Relaxed structures: RuRh2NiAl4

Films of RuRh2NiAl4 with (110) faces were cut to different thicknesses. Each has the bulk's composition, and bare surfaces. The in-plane lattice was held at the bulk's, and all atoms relaxed.

RuRh2NiAl4 (P4mm), relaxed in PBEsol:
{"group": "P4mm", "cell": {"a": 2.972, "c": 11.597}, "sites": [["Al", "1b", 0.5, 0.5, 0.1224], ["Al", "1b", 0.5, 0.5, 0.3675], ["Al", "1b", 0.5, 0.5, 0.6261], ["Al", "1b", 0.5, 0.5, 0.8836], ["Ni", "1a", 0, 0, 0.9989], ["Rh", "1a", 0, 0, 0.5015], ["Rh", "1a", 0, 0, 0.7567], ["Ru", "1a", 0, 0, 0.2432]]}

RuRh2NiAl4 (P4mm), relaxed in r2SCAN+rVV10:
{"group": "P4mm", "cell": {"a": 2.971, "c": 11.591}, "sites": [["Al", "1b", 0.5, 0.5, 0.1226], ["Al", "1b", 0.5, 0.5, 0.3671], ["Al", "1b", 0.5, 0.5, 0.6261], ["Al", "1b", 0.5, 0.5, 0.8838], ["Ni", "1a", 0, 0, 0.999], ["Rh", "1a", 0, 0, 0.5014], ["Rh", "1a", 0, 0, 0.7568], ["Ru", "1a", 0, 0, 0.2432]]}

The (110) surface of RuRh2NiAl4 (P4mm), 4.2 Å film, relaxed in r2SCAN:
16
Lattice="11.6147 0 0 0 4.2114 0 0 0 15.1019" pbc="T T F"
Al 1.419 0 6.485
Al 4.322 0 6.512
Al 7.306 0 6.53
Al 10.192 0 6.504
Rh 2.818 2.106 6.536
Rh 5.791 2.106 6.54
Ru 8.791 2.106 6.498
Ni 0.014 2.106 6.632
Ni 0.014 0 8.47
Rh 2.818 0 8.566
Rh 5.791 0 8.562
Ru 8.791 0 8.604
Al 1.419 2.106 8.616
Al 4.322 2.106 8.59
Al 7.306 2.106 8.572
Al 10.192 2.106 8.598

The (110) surface of RuRh2NiAl4 (P4mm), 4.2 Å film, relaxed in PBEsol:
16
Lattice="11.5972 0 0 0 4.2037 0 0 0 15.1019" pbc="T T F"
Al 1.418 0 6.465
Al 4.321 0 6.49
Al 7.292 0 6.494
Al 10.17 0 6.464
Ru 8.776 2.102 6.52
Ni 0.008 2.102 6.65
Rh 2.818 2.102 6.551
Rh 5.787 2.102 6.555
Ni 0.008 0 8.452
Rh 5.787 0 8.547
Rh 2.818 0 8.551
Ru 8.776 0 8.582
Al 1.418 2.102 8.637
Al 4.321 2.102 8.612
Al 7.292 2.102 8.608
Al 10.17 2.102 8.638

The (110) surface of RuRh2NiAl4 (P4mm), 4.2 Å film, relaxed in r2SCAN+rVV10:
16
Lattice="11.5912 0 0 0 4.2019 0 0 0 15.1019" pbc="T T F"
Al 1.414 0 6.476
Al 4.314 0 6.504
Al 7.29 0 6.521
Al 10.172 0 6.493
Rh 2.813 2.101 6.542
Rh 5.78 2.101 6.544
Ru 8.772 2.101 6.503
Ni 0.014 2.101 6.639
Ni 0.014 0 8.463
Rh 2.813 0 8.56
Rh 5.78 0 8.558
Ru 8.772 0 8.599
Al 1.414 2.101 8.626
Al 4.314 2.101 8.598
Al 7.29 2.101 8.581
Al 10.172 2.101 8.609

The (110) surface of RuRh2NiAl4 (P4mm), 6.3 Å film, relaxed in r2SCAN:
24
Lattice="11.6147 0 0 0 4.2114 0 0 0 17.2039" pbc="T T F"
Al 1.377 0 6.458
Al 4.319 0 6.474
Al 7.317 0 6.498
Al 10.223 0 6.497
Ru 8.795 2.106 6.503
Rh 2.812 2.106 6.58
Rh 5.798 2.106 6.585
Ni 0.013 2.106 6.66
Ni 0.017 0 8.602
Rh 2.83 0 8.602
Rh 5.787 0 8.602
Ru 8.785 0 8.602
Al 1.396 2.106 8.602
Al 4.325 2.106 8.602
Al 7.336 2.106 8.602
Al 10.169 2.106 8.602
Ni 0.013 2.106 10.544
Rh 2.812 2.106 10.624
Rh 5.798 2.106 10.619
Al 1.377 0 10.746
Al 4.319 0 10.73
Al 7.317 0 10.706
Al 10.223 0 10.707
Ru 8.795 2.106 10.7

The (110) surface of RuRh2NiAl4 (P4mm), 6.3 Å film, relaxed in PBEsol:
24
Lattice="11.5972 0 0 0 4.2037 0 0 0 17.2039" pbc="T T F"
Al 1.384 0 6.451
Al 4.316 0 6.462
Al 7.301 0 6.489
Al 10.201 0 6.489
Ru 8.778 2.102 6.517
Rh 2.813 2.102 6.584
Rh 5.79 2.102 6.591
Ni 0.011 2.102 6.656
Ni 0.018 0 8.602
Rh 2.826 0 8.602
Rh 5.777 0 8.602
Ru 8.77 0 8.602
Al 1.396 2.102 8.602
Al 4.318 2.102 8.602
Al 7.316 2.102 8.602
Al 10.161 2.102 8.602
Ni 0.011 2.102 10.548
Rh 2.813 2.102 10.62
Rh 5.79 2.102 10.613
Al 4.316 0 10.742
Al 7.301 0 10.715
Al 10.201 0 10.714
Ru 8.778 2.102 10.687
Al 1.384 0 10.753

The (110) surface of RuRh2NiAl4 (P4mm), 6.3 Å film, relaxed in r2SCAN+rVV10:
24
Lattice="11.5912 0 0 0 4.2019 0 0 0 17.2039" pbc="T T F"
Al 1.376 0 6.454
Al 4.311 0 6.47
Al 7.3 0 6.496
Al 10.203 0 6.496
Ru 8.776 2.101 6.506
Rh 2.808 2.101 6.583
Rh 5.786 2.101 6.588
Ni 0.013 2.101 6.663
Ni 0.017 0 8.602
Rh 2.824 0 8.602
Rh 5.775 0 8.602
Ru 8.766 0 8.602
Al 1.394 2.101 8.602
Al 4.316 2.101 8.602
Al 7.32 2.101 8.602
Al 10.15 2.101 8.602
Ni 0.013 2.101 10.54
Rh 2.808 2.101 10.621
Rh 5.786 2.101 10.616
Al 1.376 0 10.749
Al 4.311 0 10.734
Al 7.3 0 10.708
Al 10.203 0 10.708
Ru 8.776 2.101 10.698

The (110) surface of RuRh2NiAl4 (P4mm), 8.4 Å film, relaxed in r2SCAN:
32
Lattice="11.6147 0 0 0 4.2114 0 0 0 19.3058" pbc="T T F"
Al 1.386 0 6.466
Al 4.314 0 6.471
Al 7.319 0 6.488
Al 10.223 0 6.508
Ru 8.807 2.106 6.47
Ni 0.021 2.106 6.646
Rh 2.805 2.106 6.593
Rh 5.796 2.106 6.571
Rh 2.832 0 8.643
Rh 5.791 0 8.633
Ru 8.777 0 8.619
Al 1.379 2.106 8.595
Al 4.337 2.106 8.577
Al 7.343 2.106 8.562
Al 10.164 2.106 8.576
Ni 0.008 0 8.666
Ni 0.008 2.106 10.64
Al 1.379 0 10.711
Al 4.337 0 10.729
Al 7.343 0 10.744
Al 10.164 0 10.729
Rh 2.832 2.106 10.663
Rh 5.791 2.106 10.673
Ru 8.777 2.106 10.686
Ni 0.021 0 12.66
Rh 2.805 0 12.713
Rh 5.796 0 12.735
Ru 8.807 0 12.835
Al 1.386 2.106 12.84
Al 4.314 2.106 12.835
Al 7.319 2.106 12.818
Al 10.223 2.106 12.798

The (110) surface of RuRh2NiAl4 (P4mm), 8.4 Å film, relaxed in PBEsol:
32
Lattice="11.5972 0 0 0 4.2037 0 0 0 19.3058" pbc="T T F"
Al 1.391 0 6.455
Al 4.31 0 6.456
Al 7.302 0 6.473
Al 10.206 0 6.493
Ru 8.791 2.102 6.499
Ni 0.017 2.102 6.648
Rh 2.804 2.102 6.601
Rh 5.789 2.102 6.584
Rh 2.828 0 8.64
Rh 5.781 0 8.629
Ru 8.764 0 8.619
Al 1.379 2.102 8.601
Al 4.329 2.102 8.585
Al 7.321 2.102 8.578
Al 10.158 2.102 8.591
Ni 0.01 0 8.656
Ni 0.01 2.102 10.65
Al 1.379 0 10.705
Al 4.329 0 10.72
Al 7.321 0 10.728
Al 10.158 0 10.715
Rh 2.828 2.102 10.665
Rh 5.781 2.102 10.677
Ru 8.764 2.102 10.687
Ni 0.017 0 12.658
Rh 2.804 0 12.705
Rh 5.789 0 12.722
Ru 8.791 0 12.807
Al 7.302 2.102 12.833
Al 10.206 2.102 12.813
Al 1.391 2.102 12.851
Al 4.31 2.102 12.85

The (110) surface of RuRh2NiAl4 (P4mm), 8.4 Å film, relaxed in r2SCAN+rVV10:
32
Lattice="11.5912 0 0 0 4.2019 0 0 0 19.3058" pbc="T T F"
Al 1.384 0 6.463
Al 4.306 0 6.468
Al 7.301 0 6.486
Al 10.204 0 6.507
Ru 8.788 2.101 6.476
Rh 2.8 2.101 6.599
Rh 5.785 2.101 6.577
Ni 0.021 2.101 6.653
Rh 2.827 0 8.643
Rh 5.78 0 8.633
Ru 8.759 0 8.619
Al 1.376 2.101 8.599
Al 4.328 2.101 8.58
Al 7.326 2.101 8.566
Al 10.145 2.101 8.581
Ni 0.008 0 8.664
Ni 0.008 2.101 10.641
Al 1.376 0 10.707
Al 4.328 0 10.725
Al 7.326 0 10.739
Al 10.145 0 10.725
Rh 2.827 2.101 10.663
Rh 5.78 2.101 10.672
Ru 8.759 2.101 10.687
Ni 0.021 0 12.652
Rh 2.8 0 12.707
Rh 5.785 0 12.729
Ru 8.788 0 12.829
Al 1.384 2.101 12.843
Al 4.306 2.101 12.838
Al 7.301 2.101 12.82
Al 10.204 2.101 12.799

The (110) surface of RuRh2NiAl4 (P4mm), 10.5 Å film, relaxed in r2SCAN:
40
Lattice="11.6147 0 0 0 4.2114 0 0 0 21.4077" pbc="T T F"
Al 1.383 0 6.463
Al 4.305 0 6.474
Al 7.33 0 6.469
Al 10.233 0 6.492
Ru 8.812 2.106 6.462
Ni 0.024 2.106 6.639
Rh 2.804 2.106 6.611
Rh 5.797 2.106 6.575
Ni 0.008 0 8.65
Rh 5.793 0 8.623
Ru 8.785 0 8.595
Al 1.368 2.106 8.612
Al 4.338 2.106 8.587
Al 7.352 2.106 8.556
Al 10.167 2.106 8.585
Rh 2.825 0 8.657
Al 1.352 0 10.704
Al 4.346 0 10.704
Al 7.35 0 10.704
Al 10.166 0 10.704
Ni 0.001 2.106 10.704
Rh 2.829 2.106 10.704
Rh 5.795 2.106 10.704
Ru 8.768 2.106 10.704
Ni 0.008 0 12.758
Rh 2.825 0 12.751
Rh 5.793 0 12.784
Ru 8.785 0 12.813
Al 1.368 2.106 12.795
Al 4.338 2.106 12.821
Al 10.167 2.106 12.823
Al 7.352 2.106 12.852
Ni 0.024 2.106 14.769
Rh 2.804 2.106 14.796
Rh 5.797 2.106 14.833
Al 1.383 0 14.945
Al 4.305 0 14.934
Al 7.33 0 14.939
Al 10.233 0 14.915
Ru 8.812 2.106 14.946

The (110) surface of RuRh2NiAl4 (P4mm), 10.5 Å film, relaxed in PBEsol:
40
Lattice="11.5972 0 0 0 4.2037 0 0 0 21.4077" pbc="T T F"
Al 1.389 0 6.451
Al 4.301 0 6.46
Al 7.312 0 6.462
Al 10.215 0 6.481
Ru 8.796 2.102 6.493
Ni 0.02 2.102 6.64
Rh 2.803 2.102 6.619
Rh 5.79 2.102 6.59
Ni 0.01 0 8.644
Rh 5.783 0 8.626
Ru 8.773 0 8.603
Al 1.369 2.102 8.616
Al 4.328 2.102 8.594
Al 7.33 2.102 8.571
Al 10.162 2.102 8.596
Rh 2.821 0 8.657
Al 1.353 0 10.704
Al 4.337 0 10.704
Al 7.329 0 10.704
Al 10.16 0 10.704
Ni 0.003 2.102 10.704
Rh 2.826 2.102 10.704
Rh 5.785 2.102 10.704
Ru 8.754 2.102 10.704
Ni 0.01 0 12.764
Rh 2.821 0 12.751
Rh 5.783 0 12.782
Ru 8.773 0 12.805
Al 1.369 2.102 12.792
Al 4.328 2.102 12.814
Al 7.33 2.102 12.836
Al 10.162 2.102 12.812
Ni 0.02 2.102 14.767
Rh 2.803 2.102 14.788
Rh 5.79 2.102 14.817
Al 4.301 0 14.947
Al 7.312 0 14.946
Al 10.215 0 14.927
Ru 8.796 2.102 14.915
Al 1.389 0 14.956

The (110) surface of RuRh2NiAl4 (P4mm), 10.5 Å film, relaxed in r2SCAN+rVV10:
40
Lattice="11.5912 0 0 0 4.2019 0 0 0 21.4077" pbc="T T F"
Al 1.383 0 6.462
Al 4.297 0 6.472
Al 7.311 0 6.47
Al 10.213 0 6.493
Ru 8.793 2.101 6.469
Ni 0.024 2.101 6.649
Rh 2.8 2.101 6.619
Rh 5.785 2.101 6.583
Rh 5.781 0 8.627
Ru 8.767 0 8.598
Al 1.366 2.101 8.618
Al 4.329 2.101 8.592
Al 7.335 2.101 8.562
Al 10.148 2.101 8.59
Ni 0.008 0 8.651
Rh 2.82 0 8.66
Al 1.349 0 10.704
Al 4.337 0 10.704
Al 7.333 0 10.704
Al 10.147 0 10.704
Ni 0.001 2.101 10.704
Rh 2.824 2.101 10.704
Rh 5.783 2.101 10.704
Ru 8.75 2.101 10.704
Rh 2.82 0 12.748
Ni 0.008 0 12.757
Rh 5.781 0 12.78
Ru 8.767 0 12.81
Al 1.366 2.101 12.79
Al 4.329 2.101 12.816
Al 7.335 2.101 12.846
Al 10.148 2.101 12.818
Ni 0.024 2.101 14.759
Rh 2.8 2.101 14.789
Rh 5.785 2.101 14.825
Al 1.383 0 14.945
Al 4.297 0 14.936
Al 7.311 0 14.938
Al 10.213 0 14.915
Ru 8.793 2.101 14.938
